Relaxed structures: Pb4Ge3Sn

Biaxial strain was applied to Pb4Ge3Sn in the (100) plane. Positive strain is tensile. Indices refer to the conventional cell of the ordered crystal (Cmm2). The atoms and the rest of the lattice relaxed, so that the only stress is the imposed one.

Pb4Ge3Sn (Cmm2), unstable to distortion according to a learned potential, relaxed in PBEsol (GPAW):
{"group": "Cmm2", "cell": {"a": 8.627, "b": 9.136, "c": 6.668}, "sites": [["Ge", "2b", 0, 0.5, 0.0245], ["Ge", "4d", 0.2422, 0.5, 0.2381], ["Pb", "4c", 0.25, 0.25, 0.4687], ["Pb", "4e", 0, 0.2616, 0.7737], ["Sn", "2a", 0, 0, 0.0145]]}

Pb4Ge3Sn (Cmm2), +1% biaxial strain in the (100) plane, relaxed in r2SCAN (VASP):
{"group": "Cmm2", "cell": {"a": 8.596, "b": 9.278, "c": 6.78}, "sites": [["Ge", "2b", 0, 0.5, 0.0266], ["Ge", "4d", 0.2424, 0.5, 0.2377], ["Pb", "4c", 0.25, 0.25, 0.4665], ["Pb", "4e", 0, 0.2625, 0.7762], ["Sn", "2a", 0, 0, 0.0126]]}

Pb4Ge3Sn (Cmm2), +1% biaxial strain in the (100) plane, relaxed in PBEsol (GPAW):
{"group": "Cmm2", "cell": {"a": 8.528, "b": 9.228, "c": 6.734}, "sites": [["Ge", "2b", 0, 0.5, 0.0259], ["Ge", "4d", 0.2432, 0.5, 0.2389], ["Pb", "4c", 0.25, 0.25, 0.4664], ["Pb", "4e", 0, 0.2627, 0.776], ["Sn", "2a", 0, 0, 0.0114]]}

Pb4Ge3Sn (Cmm2), +2% biaxial strain in the (100) plane, relaxed in r2SCAN (VASP):
{"group": "Cmm2", "cell": {"a": 8.489, "b": 9.37, "c": 6.847}, "sites": [["Ge", "2b", 0, 0.5, 0.0282], ["Ge", "4d", 0.2433, 0.5, 0.2384], ["Pb", "4c", 0.25, 0.25, 0.4637], ["Pb", "4e", 0, 0.2636, 0.7788], ["Sn", "2a", 0, 0, 0.0099]]}

Pb4Ge3Sn (Cmm2), +2% biaxial strain in the (100) plane, relaxed in PBEsol (GPAW):
{"group": "Cmm2", "cell": {"a": 8.387, "b": 9.319, "c": 6.801}, "sites": [["Ge", "2b", 0, 0.5, 0.0286], ["Ge", "4d", 0.2446, 0.5, 0.2397], ["Pb", "4c", 0.25, 0.25, 0.4626], ["Pb", "4e", 0, 0.2643, 0.7798], ["Sn", "2a", 0, 0, 0.0073]]}

Pb4Ge3Sn (Cmm2), +3% biaxial strain in the (100) plane, relaxed in r2SCAN (VASP):
{"group": "Cmm2", "cell": {"a": 8.359, "b": 9.462, "c": 6.914}, "sites": [["Ge", "2b", 0, 0.5, 0.0301], ["Ge", "4d", 0.2442, 0.5, 0.2389], ["Pb", "4c", 0.25, 0.25, 0.4601], ["Pb", "4e", 0, 0.2646, 0.7822], ["Sn", "2a", 0, 0, 0.0074]]}

Pb4Ge3Sn (Cmm2), +3% biaxial strain in the (100) plane, relaxed in PBEsol (GPAW):
{"group": "Cmm2", "cell": {"a": 8.251, "b": 9.41, "c": 6.867}, "sites": [["Ge", "2b", 0, 0.5, 0.0312], ["Ge", "4d", 0.2461, 0.5, 0.2404], ["Pb", "4c", 0.25, 0.25, 0.4589], ["Pb", "4e", 0, 0.2658, 0.7831], ["Sn", "2a", 0, 0, 0.0037]]}

Pb4Ge3Sn (Cmm2), +3% biaxial strain in the (100) plane, other dimensions held, relaxed in r2SCAN (VASP):
{"group": "Cmm2", "cell": {"a": 8.686, "b": 9.462, "c": 6.914}, "sites": [["Ge", "2b", 0, 0.5, 0.0255], ["Ge", "4d", 0.2415, 0.5, 0.2372], ["Pb", "4c", 0.25, 0.25, 0.4651], ["Pb", "4e", 0, 0.2614, 0.7776], ["Sn", "2a", 0, 0, 0.0146]]}

Pb4Ge3Sn (Cmm2), +3% biaxial strain in the (100) plane, other dimensions held, relaxed in PBEsol (GPAW):
{"group": "Cmm2", "cell": {"a": 8.627, "b": 9.41, "c": 6.867}, "sites": [["Ge", "2b", 0, 0.5, 0.0243], ["Ge", "4d", 0.2419, 0.5, 0.2383], ["Pb", "4c", 0.25, 0.25, 0.4651], ["Pb", "4e", 0, 0.2613, 0.7775], ["Sn", "2a", 0, 0, 0.0139]]}
